Relaxed structures: Sc

Films of Sc with (0001) faces were cut to different thicknesses. Each has the bulk's composition, and bare surfaces. The in-plane lattice was held at the bulk's, and all atoms relaxed.

The (0001) surface of Sc (P63/mmc), 15.3 Å film, relaxed in PBEsol (Quantum ESPRESSO):
6
Lattice="3.2768 0 0 -1.6384 2.8378 0 0 0 25.7094" pbc="T T F"
Sc 1.638 0.946 6.565
Sc 0 1.892 9.03
Sc 1.638 0.946 11.581
Sc 0 1.892 14.128
Sc 1.638 0.946 16.679
Sc 0 1.892 19.145

The (0001) surface of Sc (P63/mmc), 20.3 Å film, relaxed in PBEsol (Quantum ESPRESSO):
8
Lattice="3.2768 0 0 -1.6384 2.8378 0 0 0 30.7932" pbc="T T F"
Sc 1.638 0.946 6.564
Sc 0 1.892 9.032
Sc 1.638 0.946 11.588
Sc 0 1.892 14.13
Sc 1.638 0.946 16.663
Sc 0 1.892 19.205
Sc 1.638 0.946 21.761
Sc 0 1.892 24.229
